Relaxed structures: Ir

Films of Ir with (001) faces were cut to different thicknesses. Each has the bulk's composition, and bare surfaces. The in-plane lattice was held at the bulk's, and all atoms relaxed.

The (001) surface of Ir (Fm-3m), 5.8 Å film, relaxed in PBE (VASP):
3
Lattice="2.7389 0 0 0 2.7389 0 0 0 16.8673" pbc="T T F"
Ir 1.369 1.369 6.585
Ir 0 0 8.434
Ir 1.369 1.369 10.282

The (001) surface of Ir (Fm-3m), 7.7 Å film, relaxed in PBE (VASP):
4
Lattice="2.7389 0 0 0 2.7389 0 0 0 18.801" pbc="T T F"
Ir 1.369 1.369 6.573
Ir 0 0 8.409
Ir 1.369 1.369 10.392
Ir 0 0 12.228

The (001) surface of Ir (Fm-3m), 9.7 Å film, relaxed in PBE (VASP):
5
Lattice="2.7389 0 0 0 2.7389 0 0 0 20.7346" pbc="T T F"
Ir 1.369 1.369 6.581
Ir 0 0 8.407
Ir 1.369 1.369 10.367
Ir 0 0 12.328
Ir 1.369 1.369 14.154

The (001) surface of Ir (Fm-3m), 11.6 Å film, relaxed in PBE (VASP):
6
Lattice="2.7389 0 0 0 2.7389 0 0 0 22.6683" pbc="T T F"
Ir 1.369 1.369 6.576
Ir 0 0 8.411
Ir 1.369 1.369 10.36
Ir 0 0 12.309
Ir 1.369 1.369 14.258
Ir 0 0 16.092
